Relaxed structures: BN

In BN, one B atom in 24 was replaced by Al, Ti or Zn. All runs used one cell of 48 atoms, in which the atoms and the lattice relaxed.

Al substituting for B in BN (P63mc), 1 in 24, relaxed in PBE (GPAW):
{"group": "R3", "cell": {"a": 8.938, "c": 12.774}, "sites": [["Al", "3a", 0, 0, 0.6686], ["B", "3a", 0, 0, 0.3314], ["B", "3a", 0, 0, 0.9984], ["B", "9b", 0, 0.3337, 0.1663], ["B", "9b", 0.0002, 0.8278, 0.8339], ["B", "9b", 0.0007, 0.8348, 0.1654], ["B", "9b", 0.0054, 0.5053, 0.9994], ["B", "9b", 0.1652, 0.3336, 0.9989], ["B", "9b", 0.167, 0.1661, 0.4961], ["B", "9b", 0.1673, 0.8287, 0.6671], ["N", "3a", 0, 0, 0.207], ["N", "3a", 0, 0, 0.5285], ["N", "3a", 0, 0, 0.8719], ["N", "9b", 0.0001, 0.8115, 0.7129], ["N", "9b", 0.0012, 0.3339, 0.3748], ["N", "9b", 0.0015, 0.501, 0.2087], ["N", "9b", 0.0029, 0.8379, 0.0403], ["N", "9b", 0.1664, 0.1635, 0.3722], ["N", "9b", 0.1666, 0.8332, 0.2071], ["N", "9b", 0.1667, 0.3348, 0.875]]}

Ti substituting for B in BN (P63mc), 1 in 24, spin-polarized, relaxed in PBE (GPAW):
{"group": "R3", "cell": {"a": 8.993, "c": 12.765}, "sites": [["B", "3a", 0, 0, 0.3314], ["B", "3a", 0, 0, 0.9969], ["B", "9b", 0.0003, 0.8225, 0.8332], ["B", "9b", 0.0004, 0.3334, 0.4995], ["B", "9b", 0.0014, 0.8362, 0.1648], ["B", "9b", 0.009, 0.5085, 0.9988], ["B", "9b", 0.1643, 0.3342, 0.9987], ["B", "9b", 0.1658, 0.1641, 0.4968], ["B", "9b", 0.1678, 0.8261, 0.6664], ["N", "3a", 0, 0, 0.2066], ["N", "3a", 0, 0, 0.5286], ["N", "3a", 0, 0, 0.8674], ["N", "9b", 0.0001, 0.7976, 0.7143], ["N", "9b", 0.0007, 0.5004, 0.8735], ["N", "9b", 0.0022, 0.5014, 0.209], ["N", "9b", 0.0023, 0.3348, 0.3748], ["N", "9b", 0.0048, 0.8409, 0.0392], ["N", "9b", 0.1656, 0.1607, 0.372], ["N", "9b", 0.1672, 0.3362, 0.875], ["Ti", "3a", 0, 0, 0.6812]]}

Zn substituting for B in BN (P63mc), 1 in 24, spin-polarized, relaxed in PBE (GPAW):
{"group": "R3", "cell": {"a": 8.943, "c": 12.815}, "sites": [["B", "3a", 0, 0, 0.1646], ["B", "3a", 0, 0, 0.4967], ["B", "9b", 0.0002, 0.8268, 0.0003], ["B", "9b", 0.0004, 0.3329, 0.6666], ["B", "9b", 0.0009, 0.8347, 0.3321], ["B", "9b", 0.0036, 0.5047, 0.1662], ["B", "9b", 0.1653, 0.3337, 0.1656], ["B", "9b", 0.1662, 0.165, 0.6619], ["B", "9b", 0.1666, 0.8297, 0.8339], ["N", "3a", 0, 0, 0.0397], ["N", "3a", 0, 0, 0.3733], ["N", "3a", 0, 0, 0.6897], ["N", "9b", 0.0002, 0.806, 0.8819], ["N", "9b", 0.001, 0.3336, 0.5419], ["N", "9b", 0.0024, 0.5013, 0.3759], ["N", "9b", 0.003, 0.8382, 0.2074], ["N", "9b", 0.1664, 0.3354, 0.0423], ["N", "9b", 0.1664, 0.1635, 0.5379], ["N", "9b", 0.1666, 0.833, 0.374], ["Zn", "3a", 0, 0, 0.8321]]}
